Relaxed structures: LiPd2Sn

In LiPd2Sn, every Sn atom was replaced by Mg or Sb. Each began in the structure of LiPd2Sn, and the atoms and the lattice relaxed within its symmetry.

LiPd2Sn (Fm-3m), relaxed in rev-vdW-DF2 (CP2K):
{"group": "Fm-3m", "cell": {"a": 6.384}, "sites": [["Li", "4b", 0, 0, 0.5], ["Pd", "8c", 0.25, 0.25, 0.25], ["Sn", "4a", 0, 0, 0]]}

LiPd2Mg (Fm-3m), relaxed in PBE (VASP):
{"group": "Fm-3m", "cell": {"a": 6.192}, "sites": [["Li", "4b", 0, 0, 0.5], ["Mg", "4a", 0, 0, 0], ["Pd", "8c", 0.25, 0.25, 0.25]]}

LiPd2Mg (Fm-3m), relaxed in r2SCAN (GPAW):
{"group": "Fm-3m", "cell": {"a": 6.144}, "sites": [["Li", "4b", 0, 0, 0.5], ["Mg", "4a", 0, 0, 0], ["Pd", "8c", 0.25, 0.25, 0.25]]}

LiPd2Mg (Fm-3m), relaxed in rev-vdW-DF2 (CP2K):
{"group": "Fm-3m", "cell": {"a": 6.182}, "sites": [["Li", "4b", 0, 0, 0.5], ["Mg", "4a", 0, 0, 0], ["Pd", "8c", 0.25, 0.25, 0.25]]}

LiPd2Sb (Fm-3m), relaxed in rev-vdW-DF2 (CP2K):
{"group": "Fm-3m", "cell": {"a": 6.412}, "sites": [["Li", "4b", 0, 0, 0.5], ["Pd", "8c", 0.25, 0.25, 0.25], ["Sb", "4a", 0, 0, 0]]}
